Magnetic moments of Fe12Co9Ga2B6 (Fm-3m)

The starting structure is that of Co21Ga2B6 (Fm-3m), with the Co on one of its sites replaced by Fe.

Method
VASP relaxed the atoms and the lattice in PBE, with PBE PAW potentials (B, Fe_pv, Co, Ga_d), a 520 eV cutoff, Gaussian smearing of 0.1 eV and 5×5×5 k-points along the computed cell's own vectors. The spins are collinear and spin–orbit coupling is left out, so no moment has an orbital part. An atom's moment is the part within a sphere round it, so the atoms' moments needn't add up to the cell's. In a test, such moments on V to Ni lay typically 0.2 to 0.4 μB from measured ordered moments.

Computing times, on virtual CPUs of a shared server
Method | k-points | Work | Runs | Total CPU time
PBE (VASP) | 5×5×5 | 1 cell of 29 atoms, relaxed | 3 | 3 h
A total includes any relaxation, mostly from another method's geometry, and further runs for band edges, spin states, other properties or references, whose cells and meshes can differ.

The PBE formation energy is against the pure elements, each relaxed by the same method, and has no fitted corrections. In a test on known compounds, such values lay typically 0.05 eV per atom from measured enthalpies, and over 0.18 in one case of ten. It doesn't show whether the crystal is stable against other compounds.

Results
Net spin moment of the 29-atom cell: PBE gives 32.87 μB
Formation energy: PBE gives −0.213 eV/atom
Volume: PBE gives 10.13 Å³ per atom

In PBE the state given has parallel spins, and no gap or one of under 0.1 eV. Its spins started with sizes of 3 μB on Fe and 2.5 μB on Co. The crystal was relaxed from a start with parallel spins. No other order was tried, so the true one is left open. The relaxation kept the symmetry of the atoms and their starting spins. Any distortions of under 0.02 Å were then averaged out.

Structure
The crystal is cubic (Fm-3m). Its 29-atom cell in POSCAR format:
Fe12Co9Ga2B6
1.0
0 5.2755 5.2755
5.2755 0 5.2755
5.2755 5.2755 0
B Fe Co Ga
6 12 9 2
Direct
0.7169 0.7169 0.2831
0.2831 0.7169 0.2831
0.7169 0.2831 0.2831
0.2831 0.2831 0.7169
0.7169 0.2831 0.7169
0.2831 0.7169 0.7169
0 0 0.3387
0.6613 0 0.3387
0 0.6613 0.3387
0.6613 0.3387 0
0 0.3387 0
0 0.3387 0.6613
0.3387 0.6613 0
0.3387 0 0.6613
0.3387 0 0
0 0 0.6613
0 0.6613 0
0.6613 0 0
0 0 0
0.618 0.618 0.146
0.618 0.146 0.618
0.146 0.618 0.618
0.618 0.618 0.618
0.382 0.382 0.854
0.382 0.854 0.382
0.854 0.382 0.382
0.382 0.382 0.382
0.75 0.75 0.75
0.25 0.25 0.25

Spin moments in μB, in the same order of atoms:
PBE: −0.11 −0.11 −0.11 −0.11 −0.11 −0.11 2.20 2.20 2.20 2.20 2.20 2.20 2.20 2.20 2.20 2.20 2.20 2.20 1.58 0.78 0.78 0.78 0.78 0.78 0.78 0.78 0.78 −0.09 −0.09